Relaxed structures from a DFT study of I on Si's site in Si (Fd-3m)

They can include metastable forms and reference structures, such as a clean host or a free molecule. Learned potentials proposed many of the starting structures, and made any amorphous part.

A periodic cell (ISi53, charge +3), relaxed in r2SCAN:
54
Lattice="8.1665 -8.1665 0 8.1665 0 8.1665 0 -8.1665 8.1665" pbc="T T T"
Si 4.767 -3.4 2.04
Si 7.291 -5.946 2.264
Si 2.233 -0.871 2.27
Si 8.771 -10.234 3.434
Si 6.093 -7.568 3.437
Si 3.398 -4.768 3.37
Si 4.781 -6.093 4.724
Si 2.074 -3.384 4.723
Si 7.465 -3.413 4.722
Si 4.755 -0.703 4.723
Si 7.479 -8.856 4.816
Si 10.211 -6.12 4.808
Si 8.821 -12.875 6.073
Si 11.56 -10.189 6.11
Si 3.459 -7.517 6.074
Si 8.847 -7.486 6.139
Si 6.144 -4.773 6.11
Si 6.114 -10.223 6.159
Si 2.319 -5.851 7.247
Si 7.214 -0.946 7.26
Si 4.77 -3.396 7.422
Si 7.506 -11.555 7.502
Si 4.783 -8.827 7.502
Si 10.208 -8.846 7.474
Si 7.489 -6.123 7.474
Si 12.911 -6.144 7.502
Si 10.187 -3.415 7.503
I 8.86 -15.634 8.724
Si 6.102 -12.911 8.817
Si 3.426 -10.228 8.818
Si 8.855 -10.188 8.845
Si 6.147 -7.476 8.846
Si 11.548 -7.495 8.848
Si 8.84 -4.782 8.848
Si 11.633 -12.867 8.921
Si 14.235 -10.264 8.931
Si 10.21 -11.524 10.205
Si 12.875 -8.855 10.212
Si 7.493 -8.839 10.19
Si 4.814 -6.119 10.206
Si 10.204 -6.129 10.192
Si 7.482 -3.453 10.211
Si 6.135 -10.199 11.538
Si 8.848 -7.484 11.547
Si 11.599 -15.576 11.599
Si 8.916 -12.906 11.596
Si 14.286 -12.927 11.618
Si 11.566 -10.217 11.618
Si 10.187 -8.825 12.914
Si 7.508 -6.143 12.914
Si 12.927 -11.571 12.961
Si 14.241 -15.619 14.244
Si 8.873 -10.255 14.244
Si 11.573 -12.922 14.325

A periodic cell (ISi53, charge +1), relaxed in r2SCAN:
54
Lattice="8.1665 -8.1665 0 8.1665 0 8.1665 0 -8.1665 8.1665" pbc="T T T"
Si 4.761 -3.405 2.025
Si 7.2 -5.838 2.265
Si 2.321 -0.959 2.257
Si 8.814 -10.244 3.42
Si 6.089 -7.522 3.419
Si 3.404 -4.765 3.388
Si 7.484 -8.851 4.747
Si 4.764 -6.119 4.745
Si 2.049 -3.405 4.744
Si 7.47 -3.412 4.743
Si 4.753 -0.696 4.744
Si 10.199 -6.132 4.751
Si 8.811 -12.906 6.089
Si 6.122 -10.21 6.114
Si 11.556 -10.206 6.12
Si 3.428 -7.522 6.089
Si 8.84 -7.493 6.113
Si 6.127 -4.775 6.119
Si 7.238 -0.93 7.228
Si 2.232 -5.934 7.285
Si 7.482 -11.558 7.471
Si 4.777 -8.85 7.472
Si 10.199 -8.849 7.471
Si 7.484 -6.132 7.47
Si 12.914 -6.131 7.475
Si 4.753 -3.414 7.458
Si 10.202 -3.418 7.474
I 8.814 -15.684 8.81
Si 6.085 -12.895 8.801
Si 3.438 -10.246 8.801
Si 8.84 -10.204 8.836
Si 6.13 -7.492 8.836
Si 11.553 -7.488 8.836
Si 8.846 -4.779 8.834
Si 11.593 -12.906 8.906
Si 14.247 -10.252 8.9
Si 10.195 -11.548 10.205
Si 7.476 -8.857 10.189
Si 12.899 -8.846 10.2
Si 4.786 -6.137 10.205
Si 10.21 -6.123 10.192
Si 7.489 -3.433 10.2
Si 8.842 -7.491 11.538
Si 11.595 -15.63 11.589
Si 8.868 -12.904 11.59
Si 14.287 -12.934 11.584
Si 6.118 -10.213 11.554
Si 11.563 -10.213 11.584
Si 12.923 -11.576 12.933
Si 10.191 -8.841 12.902
Si 7.491 -6.142 12.901
Si 14.251 -15.631 14.248
Si 8.869 -10.248 14.248
Si 11.56 -12.94 14.288

A periodic cell (ISi53, charge +1, atomic moments summing to 0.7 μB), relaxed in r2SCAN:
54
Lattice="8.1665 -8.1665 0 8.1665 0 8.1665 0 -8.1665 8.1665" pbc="T T T"
Si 4.764 -3.4 2.043
Si 2.276 -0.952 2.246
Si 7.222 -5.883 2.25
Si 8.81 -10.264 3.432
Si 6.073 -7.521 3.433
Si 3.395 -4.77 3.392
Si 10.189 -6.144 4.738
Si 7.482 -8.853 4.759
Si 4.757 -6.111 4.764
Si 2.053 -3.41 4.764
Si 7.478 -3.399 4.752
Si 4.762 -0.687 4.752
Si 8.805 -12.917 6.082
Si 6.113 -10.219 6.118
Si 11.567 -10.202 6.123
Si 3.416 -7.527 6.083
Si 8.839 -7.492 6.118
Si 6.132 -4.763 6.123
Si 7.242 -0.936 7.193
Si 2.232 -5.932 7.261
Si 7.478 -11.566 7.48
Si 4.766 -8.855 7.48
Si 10.201 -8.851 7.467
Si 7.482 -6.131 7.468
Si 12.913 -6.136 7.469
Si 4.767 -3.397 7.465
Si 10.2 -3.425 7.468
Si 6.067 -12.898 8.813
Si 3.434 -10.266 8.811
Si 8.838 -10.204 8.834
Si 6.128 -7.494 8.834
Si 11.557 -7.491 8.834
Si 8.843 -4.777 8.835
Si 11.595 -12.904 8.86
Si 14.27 -10.229 8.87
I 8.921 -15.556 9.007
Si 10.191 -11.566 10.184
Si 7.478 -8.855 10.191
Si 12.912 -8.85 10.189
Si 4.764 -6.143 10.183
Si 10.206 -6.129 10.19
Si 7.481 -3.423 10.189
Si 8.841 -7.491 11.544
Si 11.587 -15.643 11.579
Si 8.859 -12.907 11.584
Si 14.277 -12.938 11.557
Si 6.126 -10.204 11.571
Si 11.564 -10.222 11.558
Si 12.92 -11.582 12.919
Si 10.196 -8.854 12.89
Si 7.479 -6.139 12.893
Si 14.259 -15.636 14.247
Si 8.872 -10.244 14.244
Si 11.555 -12.948 14.275

A periodic cell (ISi53, charge -1), relaxed in r2SCAN:
54
Lattice="8.1665 -8.1665 0 8.1665 0 8.1665 0 -8.1665 8.1665" pbc="T T T"
Si 4.748 -3.411 2.03
Si 7.147 -5.792 2.29
Si 2.375 -1.024 2.292
Si 8.843 -10.261 3.444
Si 6.071 -7.489 3.444
Si 3.396 -4.769 3.419
Si 7.492 -8.841 4.736
Si 10.198 -6.134 4.695
Si 4.744 -6.118 4.802
Si 2.046 -3.42 4.8
Si 7.488 -3.378 4.775
Si 4.79 -0.674 4.783
Si 8.81 -12.939 6.119
Si 6.125 -10.207 6.109
Si 11.581 -10.199 6.136
Si 3.389 -7.523 6.119
Si 8.853 -7.477 6.106
Si 6.132 -4.749 6.137
Si 2.223 -5.94 7.319
Si 12.92 -6.146 7.443
Si 10.187 -3.418 7.439
Si 7.515 -0.667 7.412
Si 7.472 -11.562 7.479
Si 4.766 -8.862 7.477
Si 10.207 -8.842 7.471
Si 7.489 -6.125 7.47
Si 4.814 -3.349 7.5
Si 6.056 -12.903 8.794
Si 3.424 -10.276 8.79
Si 8.841 -10.202 8.84
Si 14.356 -10.146 8.834
Si 6.127 -7.492 8.837
Si 11.57 -7.483 8.841
Si 8.85 -4.764 8.841
Si 11.636 -12.862 8.853
I 9.137 -15.354 9.36
Si 10.204 -11.561 10.196
Si 7.478 -8.853 10.204
Si 12.944 -8.843 10.191
Si 4.771 -6.129 10.195
Si 10.207 -6.127 10.201
Si 7.491 -3.39 10.192
Si 11.627 -15.662 11.597
Si 8.839 -12.874 11.597
Si 14.3 -12.933 11.558
Si 6.111 -10.216 11.573
Si 11.567 -10.198 11.558
Si 8.844 -7.489 11.569
Si 12.923 -11.576 12.913
Si 10.195 -8.867 12.919
Si 7.468 -6.136 12.921
Si 14.311 -15.689 14.296
Si 11.548 -12.954 14.264
Si 8.811 -10.198 14.287

A periodic cell (ISi53, charge -1, atomic moments summing to 0.6 μB), relaxed in r2SCAN:
54
Lattice="8.1665 -8.1665 0 8.1665 0 8.1665 0 -8.1665 8.1665" pbc="T T T"
Si 4.767 -3.398 2.028
Si 7.169 -5.796 2.242
Si 2.368 -1.003 2.244
Si 8.866 -10.25 3.427
Si 6.082 -7.464 3.426
Si 3.41 -4.756 3.413
Si 7.512 -8.819 4.693
Si 10.186 -6.147 4.692
Si 4.755 -6.115 4.777
Si 2.049 -3.412 4.776
Si 7.48 -3.39 4.776
Si 4.776 -0.687 4.778
Si 8.836 -12.919 6.108
Si 6.149 -10.182 6.081
Si 11.573 -10.212 6.139
Si 3.412 -7.494 6.11
Si 8.85 -7.484 6.108
Si 6.121 -4.758 6.14
Si 2.197 -5.963 7.292
Si 7.328 -0.846 7.283
Si 7.487 -11.547 7.452
Si 4.783 -8.846 7.452
Si 10.204 -8.84 7.464
Si 7.492 -6.13 7.463
Si 12.918 -6.12 7.455
Si 4.762 -3.403 7.495
Si 10.214 -3.417 7.452
Si 6.069 -12.865 8.787
Si 3.466 -10.265 8.786
Si 8.841 -10.201 8.837
Si 6.13 -7.491 8.836
Si 11.565 -7.476 8.835
Si 8.856 -4.767 8.834
Si 11.575 -12.925 8.862
Si 14.283 -10.217 8.861
I 8.804 -15.695 9.284
Si 10.193 -11.568 10.192
Si 7.481 -8.851 10.2
Si 12.936 -8.826 10.191
Si 4.764 -6.141 10.192
Si 10.216 -6.115 10.201
Si 7.506 -3.399 10.192
Si 11.614 -15.672 11.592
Si 8.829 -12.885 11.591
Si 14.295 -12.931 11.552
Si 6.123 -10.211 11.581
Si 11.568 -10.203 11.55
Si 8.849 -7.485 11.562
Si 12.931 -11.566 12.909
Si 10.213 -8.845 12.915
Si 7.488 -6.121 12.914
Si 11.549 -12.953 14.248
Si 14.285 -15.639 14.272
Si 8.862 -10.217 14.27

A periodic cell (ISi53, atomic moments summing to 0.3 μB), relaxed in r2SCAN:
54
Lattice="8.1665 -8.1665 0 8.1665 0 8.1665 0 -8.1665 8.1665" pbc="T T T"
Si 4.771 -3.392 2.043
Si 7.174 -5.82 2.273
Si 2.341 -0.994 2.271
Si 8.842 -10.251 3.446
Si 6.084 -7.49 3.447
Si 3.414 -4.752 3.415
Si 7.495 -8.839 4.749
Si 10.194 -6.138 4.718
Si 4.77 -6.105 4.787
Si 2.06 -3.397 4.786
Si 7.489 -3.376 4.783
Si 4.787 -0.676 4.783
Si 8.824 -12.909 6.105
Si 6.131 -10.202 6.12
Si 11.581 -10.191 6.146
Si 3.423 -7.507 6.106
Si 8.851 -7.481 6.121
Si 6.142 -4.75 6.146
Si 2.243 -5.92 7.277
Si 7.361 -0.812 7.321
Si 7.481 -11.557 7.483
Si 4.775 -8.853 7.482
Si 10.21 -8.837 7.484
Si 7.496 -6.123 7.485
Si 12.921 -6.124 7.471
Si 4.791 -3.374 7.495
Si 10.211 -3.414 7.469
Si 6.072 -12.886 8.815
Si 3.445 -10.26 8.814
Si 8.843 -10.198 8.846
Si 6.133 -7.49 8.845
Si 11.614 -12.885 8.87
Si 14.304 -10.196 8.884
Si 11.571 -7.476 8.851
Si 8.858 -4.761 8.85
I 9.026 -15.46 9.136
Si 10.196 -11.563 10.201
Si 7.487 -8.845 10.208
Si 12.929 -8.836 10.211
Si 4.769 -6.136 10.201
Si 10.22 -6.112 10.21
Si 7.497 -3.405 10.211
Si 11.614 -15.661 11.601
Si 8.839 -12.883 11.604
Si 14.289 -12.932 11.571
Si 6.13 -10.201 11.584
Si 11.568 -10.21 11.571
Si 8.854 -7.479 11.564
Si 12.928 -11.572 12.931
Si 10.209 -8.845 12.915
Si 7.488 -6.126 12.916
Si 14.292 -15.636 14.286
Si 11.553 -12.949 14.271
Si 8.866 -10.209 14.284

A periodic cell (ISi53, atomic moments summing to 1 μB), relaxed in r2SCAN:
54
Lattice="8.1665 -8.1665 0 8.1665 0 8.1665 0 -8.1665 8.1665" pbc="T T T"
Si 4.757 -3.408 2.039
Si 7.246 -5.892 2.21
Si 2.27 -0.922 2.202
Si 8.831 -10.236 3.413
Si 6.096 -7.502 3.416
Si 3.396 -4.769 3.409
Si 7.494 -8.839 4.732
Si 10.189 -6.145 4.721
Si 4.765 -6.12 4.755
Si 2.045 -3.4 4.754
Si 7.475 -3.402 4.757
Si 4.761 -0.69 4.758
Si 8.805 -12.896 6.069
Si 6.125 -10.208 6.102
Si 11.566 -10.212 6.128
Si 3.434 -7.529 6.07
Si 8.844 -7.488 6.113
Si 6.12 -4.765 6.127
Si 2.392 -5.773 7.085
Si 7.28 -0.898 7.228
Si 7.478 -11.56 7.469
Si 4.773 -8.855 7.468
Si 10.203 -8.845 7.461
Si 7.487 -6.129 7.461
Si 12.919 -6.132 7.462
Si 4.771 -3.393 7.477
Si 10.205 -3.42 7.46
Si 6.068 -12.887 8.809
Si 3.447 -10.266 8.806
Si 8.84 -10.203 8.832
Si 6.13 -7.493 8.832
Si 11.561 -7.485 8.833
Si 8.848 -4.772 8.832
Si 11.601 -12.898 8.86
Si 14.28 -10.219 8.858
I 8.898 -15.584 9.066
Si 10.193 -11.568 10.182
Si 7.478 -8.856 10.195
Si 12.927 -8.839 10.185
Si 4.764 -6.14 10.181
Si 10.21 -6.123 10.192
Si 7.493 -3.407 10.184
Si 14.284 -12.934 11.545
Si 11.567 -10.217 11.545
Si 8.845 -7.489 11.548
Si 11.594 -15.651 11.578
Si 8.849 -12.904 11.582
Si 6.121 -10.211 11.573
Si 12.924 -11.577 12.909
Si 10.205 -8.855 12.893
Si 7.48 -6.129 12.895
Si 14.268 -15.639 14.248
Si 8.866 -10.237 14.246
Si 11.555 -12.95 14.265

A periodic cell (ISi53, charge +2, atomic moments summing to 0.3 μB), relaxed in r2SCAN:
54
Lattice="8.1665 -8.1665 0 8.1665 0 8.1665 0 -8.1665 8.1665" pbc="T T T"
Si 4.767 -3.399 2.039
Si 7.23 -5.866 2.263
Si 2.302 -0.934 2.263
Si 8.813 -10.237 3.43
Si 6.095 -7.523 3.429
Si 3.402 -4.765 3.385
Si 4.769 -6.106 4.745
Si 2.061 -3.398 4.745
Si 7.471 -3.402 4.745
Si 4.764 -0.695 4.746
Si 7.49 -8.844 4.772
Si 10.204 -6.128 4.77
Si 8.821 -12.891 6.088
Si 6.127 -10.208 6.132
Si 11.562 -10.197 6.12
Si 3.443 -7.513 6.089
Si 8.847 -7.486 6.129
Si 6.136 -4.77 6.12
Si 2.261 -5.907 7.278
Si 7.258 -0.907 7.266
Si 4.764 -3.401 7.449
Si 7.496 -11.553 7.489
Si 4.783 -8.837 7.489
Si 10.207 -8.844 7.477
Si 7.49 -6.124 7.477
Si 12.914 -6.131 7.489
Si 10.201 -3.416 7.489
I 8.845 -15.655 8.795
Si 6.087 -12.89 8.812
Si 3.444 -10.244 8.812
Si 8.85 -10.194 8.845
Si 6.14 -7.481 8.845
Si 11.557 -7.488 8.846
Si 8.846 -4.773 8.846
Si 11.609 -12.891 8.906
Si 14.251 -10.247 8.906
Si 10.202 -11.541 10.207
Si 7.49 -8.843 10.196
Si 12.902 -8.843 10.209
Si 4.794 -6.129 10.207
Si 10.209 -6.123 10.196
Si 7.491 -3.429 10.209
Si 11.602 -15.617 11.597
Si 8.879 -12.898 11.597
Si 14.289 -12.927 11.593
Si 6.131 -10.201 11.551
Si 11.57 -10.212 11.593
Si 8.849 -7.483 11.552
Si 12.93 -11.569 12.946
Si 10.197 -8.834 12.913
Si 7.499 -6.136 12.913
Si 14.253 -15.624 14.256
Si 11.566 -12.932 14.298
Si 8.873 -10.245 14.255

A periodic cell (ISi53, atomic moments summing to 0.3 μB), relaxed in r2SCAN:
54
Lattice="8.1665 -8.1665 0 8.1665 0 8.1665 0 -8.1665 8.1665" pbc="T T T"
Si 4.78 -3.394 2.064
Si 7.264 -5.907 2.211
Si 2.257 -0.905 2.202
Si 8.83 -10.254 3.425
Si 6.083 -7.51 3.429
Si 3.406 -4.767 3.407
Si 10.199 -6.137 4.746
Si 7.49 -8.851 4.753
Si 4.767 -6.118 4.776
Si 2.054 -3.402 4.772
Si 7.486 -3.414 4.768
Si 4.75 -0.682 4.757
Si 8.82 -12.923 6.106
Si 6.128 -10.214 6.125
Si 11.568 -10.197 6.139
Si 3.414 -7.519 6.114
Si 8.846 -7.493 6.125
Si 6.14 -4.773 6.141
Si 6.831 -1.348 6.791
Si 2.184 -5.983 7.358
Si 7.487 -11.566 7.49
Si 4.775 -8.857 7.491
Si 10.199 -8.852 7.482
Si 7.489 -6.141 7.482
Si 12.922 -6.118 7.489
Si 4.765 -3.406 7.47
Si 10.226 -3.425 7.487
I 8.741 -15.725 8.802
Si 6.081 -12.889 8.835
Si 3.45 -10.26 8.837
Si 11.562 -7.486 8.847
Si 8.855 -4.78 8.847
Si 11.591 -12.915 8.89
Si 8.844 -10.21 8.858
Si 14.263 -10.241 8.884
Si 6.129 -7.495 8.856
Si 10.197 -11.573 10.213
Si 7.474 -8.865 10.211
Si 12.921 -8.853 10.197
Si 4.767 -6.14 10.211
Si 10.209 -6.132 10.213
Si 7.486 -3.419 10.196
Si 11.562 -15.641 11.577
Si 8.858 -12.938 11.583
Si 14.294 -12.936 11.573
Si 6.131 -10.207 11.609
Si 11.57 -10.214 11.574
Si 8.842 -7.5 11.567
Si 12.93 -11.579 12.929
Si 10.197 -8.864 12.922
Si 7.476 -6.146 12.92
Si 14.233 -15.625 14.262
Si 11.569 -12.944 14.29
Si 8.889 -10.271 14.269

A periodic cell (ISi53, atomic moments summing to 0.3 μB), relaxed in r2SCAN:
54
Lattice="8.1665 -8.1665 0 8.1665 0 8.1665 0 -8.1665 8.1665" pbc="T T T"
Si 4.753 -3.413 2.033
Si 7.235 -5.843 2.224
Si 2.321 -0.937 2.225
Si 8.843 -10.225 3.402
Si 6.112 -7.49 3.398
Si 3.397 -4.771 3.409
Si 7.495 -8.839 4.715
Si 4.765 -6.131 4.748
Si 10.203 -6.128 4.734
Si 2.036 -3.407 4.75
Si 7.472 -3.408 4.757
Si 4.756 -0.696 4.759
Si 8.804 -12.897 6.08
Si 6.132 -10.198 6.1
Si 11.554 -10.216 6.125
Si 3.437 -7.524 6.079
Si 8.845 -7.488 6.105
Si 6.118 -4.777 6.124
Si 2.39 -5.772 7.098
Si 7.284 -0.888 7.24
Si 7.475 -11.555 7.465
Si 4.776 -8.855 7.465
Si 10.204 -8.843 7.466
Si 7.489 -6.128 7.465
Si 12.924 -6.119 7.467
Si 4.756 -3.412 7.472
Si 10.214 -3.409 7.466
Si 6.081 -12.882 8.811
Si 3.451 -10.251 8.809
Si 8.839 -10.202 8.832
Si 6.13 -7.493 8.832
Si 11.566 -7.482 8.832
Si 8.852 -4.767 8.831
Si 11.591 -12.908 8.884
Si 14.267 -10.233 8.856
I 8.755 -15.756 8.962
Si 10.2 -11.558 10.193
Si 7.477 -8.855 10.194
Si 12.933 -8.836 10.185
Si 4.775 -6.133 10.194
Si 10.213 -6.12 10.189
Si 7.497 -3.401 10.185
Si 8.846 -7.488 11.543
Si 11.607 -15.644 11.587
Si 8.855 -12.89 11.587
Si 14.293 -12.926 11.555
Si 6.115 -10.216 11.561
Si 11.572 -10.205 11.554
Si 12.93 -11.568 12.914
Si 10.206 -8.846 12.895
Si 7.486 -6.128 12.894
Si 14.266 -15.634 14.248
Si 8.868 -10.234 14.247
Si 11.564 -12.936 14.275

A periodic cell (ISi53, charge -1, atomic moments summing to 0.6 μB), relaxed in r2SCAN:
54
Lattice="8.1665 -8.1665 0 8.1665 0 8.1665 0 -8.1665 8.1665" pbc="T T T"
Si 4.706 -3.417 2.066
Si 7.23 -5.923 2.205
Si 2.198 -0.892 2.195
Si 8.788 -10.213 3.424
Si 6.073 -7.505 3.426
Si 3.353 -4.772 3.454
Si 7.447 -8.843 4.748
Si 10.148 -6.142 4.729
Si 4.73 -6.128 4.783
Si 1.997 -3.393 4.779
Si 7.436 -3.401 4.785
Si 4.722 -0.685 4.784
Si 8.76 -12.885 6.102
Si 6.077 -10.214 6.123
Si 3.402 -7.532 6.102
Si 8.804 -7.488 6.127
Si 11.521 -10.209 6.152
Si 6.079 -4.768 6.155
Si 2.676 -5.447 6.759
Si 7.312 -0.821 7.331
Si 7.424 -11.561 7.491
Si 4.729 -8.868 7.489
Si 10.166 -8.837 7.484
Si 7.453 -6.127 7.482
Si 12.88 -6.132 7.481
Si 4.731 -3.389 7.5
Si 10.162 -3.415 7.48
Si 6.028 -12.896 8.842
Si 3.396 -10.264 8.84
Si 11.555 -12.899 8.862
Si 8.796 -10.201 8.852
Si 14.252 -10.205 8.876
Si 6.09 -7.497 8.852
Si 11.525 -7.483 8.862
Si 8.806 -4.766 8.86
I 9.038 -15.404 9.006
Si 10.158 -11.572 10.195
Si 7.44 -8.853 10.223
Si 12.896 -8.845 10.21
Si 4.717 -6.132 10.191
Si 10.175 -6.115 10.216
Si 7.447 -3.396 10.211
Si 11.559 -15.656 11.593
Si 8.799 -12.897 11.597
Si 14.243 -12.94 11.562
Si 6.076 -10.213 11.594
Si 11.519 -10.216 11.564
Si 8.808 -7.483 11.578
Si 12.88 -11.581 12.923
Si 10.173 -8.852 12.924
Si 7.441 -6.116 12.927
Si 14.243 -15.647 14.284
Si 11.51 -12.951 14.285
Si 8.812 -10.22 14.283

A periodic cell (ISi53, charge -1, atomic moments summing to 0.7 μB), relaxed in r2SCAN:
54
Lattice="8.1665 -8.1665 0 8.1665 0 8.1665 0 -8.1665 8.1665" pbc="T T T"
I 8.576 -7.771 0.879
Si 4.776 -3.395 2.055
Si 7.264 -5.909 2.194
Si 2.26 -0.906 2.199
Si 8.846 -10.258 3.425
Si 6.08 -7.491 3.422
Si 3.403 -4.767 3.414
Si 7.498 -8.839 4.716
Si 10.197 -6.139 4.73
Si 4.752 -6.131 4.775
Si 2.041 -3.419 4.775
Si 7.484 -3.417 4.769
Si 4.754 -0.686 4.771
Si 8.832 -12.935 6.109
Si 6.136 -10.199 6.104
Si 11.563 -10.216 6.138
Si 3.397 -7.503 6.109
Si 8.843 -7.493 6.113
Si 6.121 -4.774 6.136
Si 6.9 -1.271 6.835
Si 2.149 -6.014 7.331
Si 7.486 -11.566 7.464
Si 10.195 -8.854 7.468
Si 4.769 -8.849 7.464
Si 7.482 -6.141 7.468
Si 12.92 -6.106 7.476
Si 4.741 -3.43 7.484
Si 10.23 -3.417 7.478
Si 6.084 -12.878 8.826
Si 14.249 -10.252 8.848
Si 3.458 -10.25 8.828
Si 8.836 -10.214 8.845
Si 6.122 -7.499 8.846
Si 11.56 -7.484 8.833
Si 8.853 -4.778 8.835
Si 11.555 -12.949 8.852
Si 10.196 -11.585 10.192
Si 7.471 -8.865 10.203
Si 12.93 -8.846 10.18
Si 4.752 -6.139 10.193
Si 10.21 -6.128 10.205
Si 7.49 -3.405 10.18
Si 14.292 -12.933 11.547
Si 11.566 -10.212 11.546
Si 11.574 -15.652 11.579
Si 8.848 -12.931 11.577
Si 6.128 -10.208 11.61
Si 8.838 -7.497 11.561
Si 12.933 -11.569 12.909
Si 10.206 -8.862 12.907
Si 7.475 -6.126 12.907
Si 14.242 -15.611 14.252
Si 11.566 -12.937 14.273
Si 8.891 -10.263 14.253

A periodic cell (ISi127, charge +3), relaxed in r2SCAN:
128
Lattice="10.8887 -10.8887 0 10.8887 0 10.8887 0 -10.8887 10.8887" pbc="T T T"
Si 7.467 -6.103 2.046
Si 4.788 -3.423 2.047
Si 9.984 -8.629 2.275
Si 2.265 -0.905 2.278
Si 11.518 -12.977 3.445
Si 8.8 -10.263 3.445
Si 6.118 -7.49 3.387
Si 3.401 -4.772 3.387
Si 4.767 -6.123 4.747
Si 7.488 -3.402 4.747
Si 10.209 -11.57 4.802
Si 7.469 -8.827 4.772
Si 12.93 -8.849 4.799
Si 10.191 -6.105 4.772
Si 2.063 -3.42 4.773
Si 4.786 -0.699 4.773
Si 11.553 -15.65 6.113
Si 8.835 -12.943 6.14
Si 14.289 -12.925 6.126
Si 6.128 -10.226 6.113
Si 11.57 -10.209 6.149
Si 3.404 -7.486 6.1
Si 8.853 -7.49 6.126
Si 6.127 -4.763 6.106
Si 4.796 -8.823 7.445
Si 2.067 -6.093 7.444
Si 10.188 -3.43 7.446
Si 7.459 -0.701 7.446
Si 10.213 -14.292 7.487
Si 7.487 -11.565 7.487
Si 12.934 -11.573 7.491
Si 15.653 -8.852 7.486
Si 10.207 -8.844 7.491
Si 7.486 -6.12 7.466
Si 12.926 -6.124 7.486
Si 4.769 -3.403 7.466
Si 11.542 -18.318 8.788
Si 8.842 -15.647 8.842
Si 14.293 -15.636 8.836
Si 6.133 -12.937 8.842
Si 11.567 -12.929 8.844
Si 17.001 -12.927 8.836
Si 3.461 -10.239 8.788
Si 8.851 -10.211 8.844
Si 14.29 -10.206 8.845
Si 6.144 -7.486 8.836
Si 11.573 -7.488 8.845
Si 8.851 -4.778 8.837
Si 2.299 -8.593 9.968
Si 9.954 -0.933 9.973
Si 10.222 -16.983 10.211
Si 7.493 -14.286 10.208
Si 12.938 -14.278 10.196
Si 4.798 -11.557 10.211
Si 10.213 -11.566 10.201
Si 15.639 -11.576 10.197
Si 18.344 -8.858 10.211
Si 7.502 -8.84 10.196
Si 12.929 -8.849 10.202
Si 4.793 -6.097 10.17
Si 10.203 -6.138 10.197
Si 15.648 -6.13 10.209
Si 7.462 -3.427 10.171
Si 12.92 -3.433 10.211
I 11.577 -21.09 11.507
Si 8.805 -18.333 11.53
Si 6.127 -15.652 11.548
Si 3.447 -12.972 11.531
Si 14.353 -18.315 11.614
Si 17.015 -15.652 11.582
Si 11.575 -15.623 11.564
Si 19.678 -12.988 11.619
Si 8.854 -12.925 11.561
Si 14.292 -12.93 11.571
Si 6.158 -10.204 11.564
Si 11.571 -10.208 11.561
Si 16.983 -10.213 11.564
Si 8.849 -7.486 11.571
Si 14.287 -7.49 11.563
Si 11.566 -4.794 11.564
Si 12.931 -16.973 12.922
Si 10.212 -14.277 12.925
Si 15.65 -14.29 12.924
Si 7.504 -11.567 12.925
Si 12.929 -11.566 12.918
Si 18.33 -11.571 12.924
Si 4.808 -8.847 12.922
Si 10.213 -8.849 12.918
Si 15.639 -8.848 12.926
Si 7.489 -6.128 12.924
Si 12.931 -6.138 12.926
Si 10.208 -3.446 12.924
Si 14.339 -21.047 14.333
Si 17.024 -18.362 14.305
Si 11.618 -18.329 14.333
Si 19.722 -15.664 14.306
Si 8.853 -15.643 14.276
Si 14.304 -15.644 14.305
Si 6.136 -12.925 14.276
Si 11.578 -12.927 14.284
Si 17.001 -12.946 14.306
Si 8.853 -10.2 14.284
Si 14.289 -10.216 14.285
Si 11.563 -7.489 14.285
Si 12.932 -14.284 15.646
Si 10.208 -11.571 15.629
Si 15.644 -11.57 15.647
Si 7.496 -8.846 15.646
Si 12.934 -8.844 15.63
Si 10.209 -6.133 15.647
Si 15.656 -17.011 15.659
Si 18.37 -14.296 15.66
Si 17.014 -21.079 17.002
Si 14.302 -18.365 17.028
Si 19.729 -18.367 17.014
Si 11.587 -15.654 17.002
Si 17.013 -15.654 17.024
Si 8.85 -12.928 16.99
Si 14.299 -12.939 17.014
Si 11.57 -10.208 16.979
Si 12.921 -11.559 18.34
Si 10.22 -8.856 18.34
Si 18.374 -17.014 18.38
Si 15.653 -14.292 18.38
Si 19.682 -21.066 19.679
Si 17.006 -18.37 19.731
Si 14.296 -15.66 19.731
Si 11.599 -12.984 19.679
